Relaxed structures: Ta5AgIn4

Hydrostatic pressure was applied to Ta5AgIn4. The atoms and the lattice relaxed at each pressure.

Ta5AgIn4 (P4/mmm), at 4 GPa, relaxed in r2SCAN (VASP):
{"group": "P4/mmm", "cell": {"a": 2.898, "c": 22.016}, "sites": [["Ag", "1d", 0.5, 0.5, 0.5], ["In", "2h", 0.5, 0.5, 0.1017], ["In", "2h", 0.5, 0.5, 0.3055], ["Ta", "1a", 0, 0, 0], ["Ta", "2g", 0, 0, 0.2036], ["Ta", "2g", 0, 0, 0.4063]]}

Ta5AgIn4 (P4/mmm), at 4 GPa, relaxed in PBEsol (GPAW):
{"group": "P4/mmm", "cell": {"a": 2.882, "c": 21.72}, "sites": [["Ag", "1d", 0.5, 0.5, 0.5], ["In", "2h", 0.5, 0.5, 0.1018], ["In", "2h", 0.5, 0.5, 0.3056], ["Ta", "1a", 0, 0, 0], ["Ta", "2g", 0, 0, 0.2037], ["Ta", "2g", 0, 0, 0.4064]]}

Ta5AgIn4 (P4/mmm), at 8 GPa, relaxed in r2SCAN (VASP):
{"group": "P4/mmm", "cell": {"a": 2.878, "c": 21.816}, "sites": [["Ag", "1d", 0.5, 0.5, 0.5], ["In", "2h", 0.5, 0.5, 0.1017], ["In", "2h", 0.5, 0.5, 0.3054], ["Ta", "1a", 0, 0, 0], ["Ta", "2g", 0, 0, 0.2035], ["Ta", "2g", 0, 0, 0.4062]]}

Ta5AgIn4 (P4/mmm), at 8 GPa, relaxed in PBEsol (GPAW):
{"group": "P4/mmm", "cell": {"a": 2.863, "c": 21.531}, "sites": [["Ag", "1d", 0.5, 0.5, 0.5], ["In", "2h", 0.5, 0.5, 0.1017], ["In", "2h", 0.5, 0.5, 0.3054], ["Ta", "1a", 0, 0, 0], ["Ta", "2g", 0, 0, 0.2036], ["Ta", "2g", 0, 0, 0.4063]]}

Ta5AgIn4 (P4/mmm), at 16 GPa, relaxed in r2SCAN (VASP):
{"group": "P4/mmm", "cell": {"a": 2.845, "c": 21.475}, "sites": [["Ag", "1d", 0.5, 0.5, 0.5], ["In", "2h", 0.5, 0.5, 0.1016], ["In", "2h", 0.5, 0.5, 0.3052], ["Ta", "1a", 0, 0, 0], ["Ta", "2g", 0, 0, 0.2034], ["Ta", "2g", 0, 0, 0.406]]}

Ta5AgIn4 (P4/mmm), at 16 GPa, relaxed in PBEsol (GPAW):
{"group": "P4/mmm", "cell": {"a": 2.83, "c": 21.207}, "sites": [["Ag", "1d", 0.5, 0.5, 0.5], ["In", "2h", 0.5, 0.5, 0.1017], ["In", "2h", 0.5, 0.5, 0.3052], ["Ta", "1a", 0, 0, 0], ["Ta", "2g", 0, 0, 0.2034], ["Ta", "2g", 0, 0, 0.406]]}
